Relaxed structures: Cs3AgS

In Cs3AgS, every Ag atom was replaced by Cu or Au. Each began in the structure of Cs3AgS, and the atoms and the lattice relaxed within its symmetry.

Cs3AgS (P63/mmc), unstable to distortion according to a learned potential, relaxed in PBEsol (VASP):
{"group": "P6_3/mmc", "cell": {"a": 8.428, "c": 8.381}, "sites": [["Ag", "2d", "1/3", "2/3", 0.75], ["Cs", "6h", 0.1676, 0.3351, 0.25], ["S", "2a", 0, 0, 0]]}

Cs3CuS (P63/mmc), unstable to distortion according to a learned potential, relaxed in r2SCAN (VASP):
{"group": "P6_3/mmc", "cell": {"a": 8.494, "c": 8.583}, "sites": [["Cs", "6h", 0.168, 0.336, 0.25], ["Cu", "2d", "1/3", "2/3", 0.75], ["S", "2a", 0, 0, 0]]}

Cs3AuS (P63/mmc), unstable to distortion according to a learned potential, relaxed in PBEsol (VASP):
{"group": "P6_3/mmc", "cell": {"a": 8.201, "c": 8.381}, "sites": [["Au", "2d", "1/3", "2/3", 0.75], ["Cs", "6h", 0.1705, 0.341, 0.25], ["S", "2a", 0, 0, 0]]}

Cs3CuS (P63/mmc), held on the lattice of Cs3AgS, relaxed in r2SCAN (VASP):
{"group": "P6_3/mmc", "cell": {"a": 8.563, "c": 8.575}, "sites": [["Cs", "6h", 0.1672, 0.3343, 0.25], ["Cu", "2d", "1/3", "2/3", 0.75], ["S", "2a", 0, 0, 0]]}

Cs3CuS (P63/mmc), held on the lattice of Cs3AgS, relaxed in PBEsol (VASP):
{"group": "P6_3/mmc", "cell": {"a": 8.428, "c": 8.38}, "sites": [["Cs", "6h", 0.1676, 0.3351, 0.25], ["Cu", "2d", "1/3", "2/3", 0.75], ["S", "2a", 0, 0, 0]]}
